Relaxed structures: V3Mn2Fe

In V3Mn2Fe, one Mn atom in 8 was replaced by Cr or Ni. All runs used one cell of 24 atoms, in which the atoms and the lattice relaxed.

Cr substituting for Mn in V3Mn2Fe (P4/mmm), 1 in 8, spin-polarized, relaxed in r2SCAN (doubtful):
{"group": "I4mm", "cell": {"a": 5.949, "c": 17.884}, "sites": [["Cr", "2a", 0, 0, 0.3338], ["Fe", "2a", 0, 0, 0.4995], ["Fe", "2a", 0, 0, 0], ["Fe", "4b", 0, 0.5, 0.4999], ["Mn", "2a", 0, 0, 0.1673], ["Mn", "2a", 0, 0, 0.6668], ["Mn", "2a", 0, 0, 0.833], ["Mn", "4b", 0, 0.5, 0.1669], ["Mn", "4b", 0, 0.5, 0.3331], ["V", "8c", 0.2498, 0.2498, 0.418], ["V", "8c", 0.2498, 0.2498, 0.2502], ["V", "8c", 0.2499, 0.2499, 0.0818]]}

Cr substituting for Mn in V3Mn2Fe (P4/mmm), 1 in 8, spin-polarized, relaxed in PBEsol:
{"group": "I4mm", "cell": {"a": 5.679, "c": 16.994}, "sites": [["Cr", "2a", 0, 0, 0.3341], ["Fe", "2a", 0, 0, 0], ["Fe", "2a", 0, 0, 0.5008], ["Fe", "4b", 0, 0.5, 0.0002], ["Mn", "2a", 0, 0, 0.1653], ["Mn", "2a", 0, 0, 0.6659], ["Mn", "2a", 0, 0, 0.834], ["Mn", "4b", 0, 0.5, 0.1656], ["Mn", "4b", 0, 0.5, 0.334], ["V", "8c", 0.2497, 0.2497, 0.4155], ["V", "8c", 0.2499, 0.2499, 0.2501], ["V", "8c", 0.25, 0.25, 0.0844]]}

Ni substituting for Mn in V3Mn2Fe (P4/mmm), 1 in 8, spin-polarized, relaxed in r2SCAN (doubtful):
{"group": "I4mm", "cell": {"a": 5.945, "c": 17.907}, "sites": [["Fe", "2a", 0, 0, 0.0006], ["Fe", "2a", 0, 0, 0.4986], ["Fe", "4b", 0, 0.5, 0.4997], ["Mn", "2a", 0, 0, 0.1675], ["Mn", "2a", 0, 0, 0.6658], ["Mn", "2a", 0, 0, 0.8324], ["Mn", "4b", 0, 0.5, 0.1674], ["Mn", "4b", 0, 0.5, 0.3333], ["Ni", "2a", 0, 0, 0.3337], ["V", "8c", 0.2483, 0.2483, 0.2506], ["V", "8c", 0.2491, 0.2491, 0.4177], ["V", "8c", 0.2499, 0.2499, 0.0818]]}

Ni substituting for Mn in V3Mn2Fe (P4/mmm), 1 in 8, spin-polarized, relaxed in PBEsol:
{"group": "I4mm", "cell": {"a": 5.671, "c": 17.054}, "sites": [["Fe", "2a", 0, 0, 0.5017], ["Fe", "2a", 0, 0, 0.9998], ["Fe", "4b", 0, 0.5, 0.0015], ["Mn", "2a", 0, 0, 0.1658], ["Mn", "2a", 0, 0, 0.666], ["Mn", "2a", 0, 0, 0.835], ["Mn", "4b", 0, 0.5, 0.1666], ["Mn", "4b", 0, 0.5, 0.3345], ["Ni", "2a", 0, 0, 0.3249], ["V", "8c", 0.2464, 0.2464, 0.7493], ["V", "8c", 0.249, 0.249, 0.4165], ["V", "8c", 0.2496, 0.2496, 0.0846]]}
